Cubic Tm3PbGe from first principles

Tm3PbGe was derived from Tm3PbC (Pm-3m) by replacing C by Ge.

How was it computed?
PBEsol: plane-wave DFT (VASP), gave the structure
PET-OMat-S: machine-learned potential, relaxed for itself
MVS: meta-GGA DFT (VASP), at the PBEsol geometry

Computing times, on virtual CPUs of a shared Intel Xeon server
Method | k-points | One run
PBEsol (VASP) | 7×7×7 | 5.8 min on 16 CPUs
MVS (VASP) | 7×7×7 | 77 min on 1 CPU
r2SCAN (VASP) | 7×7×7 | 8.4 min on 16 CPUs
PET-OMat-S | n/a | under 1 s on 1 CPU
One run is the wall time to compute the 5-atom cell from scratch, at fixed geometry with those k-points, plus any analysis of its bands, orbitals and charges, which differs between methods.

A machine-learned potential finds that this structure, once disturbed, distorts and gains at least 182 meV per atom. PBEsol: Without U the 4f levels lie too near the Fermi level. MVS: Without U the 4f levels lie too near the Fermi level. MVS is the meta-GGA “made very simple”, a forerunner of SCAN. The density of states is a broadened average over interpolated bands, and can be 20% or more from the value at the Fermi level itself. The spins were started parallel, and another order may lie lower.

Where are the atoms?
The crystal is cubic (Pm-3m). Its primitive cell in POSCAR format:
Tm3PbGe
1.0
5.3826 0 0
0 5.3826 0
0 0 5.3826
Ge Tm Pb
1 3 1
Direct
0.5 0.5 0.5
0 0.5 0.5
0.5 0 0.5
0.5 0.5 0
0 0 0

What does the calculation predict?
Property | Method and value
Formation energy (eV/atom) | PBEsol gives −0.355, PET-OMat-S gives −0.345
Spin moment per atom (μB) | PBEsol gives 0.89, MVS gives 1.03
Volume per atom (Å³) | PBEsol gives 31.19, PET-OMat-S gives 30.06
Bulk modulus (GPa) | PET-OMat-S gives 54
Density of states at E_F (states/eV per atom) | PBEsol gives 5.49, MVS gives 3.05

It has no band gap in PBEsol, and the states at the Fermi level are mainly Tm f. The hybrid HSE06 in the program VASP has no result, as it failed a test of convergence.

What is known of its stability?
At 0 K, PET-OMat-S finds it unstable, with imaginary vibration in a supercell of 40 atoms (down to 41i cm⁻¹).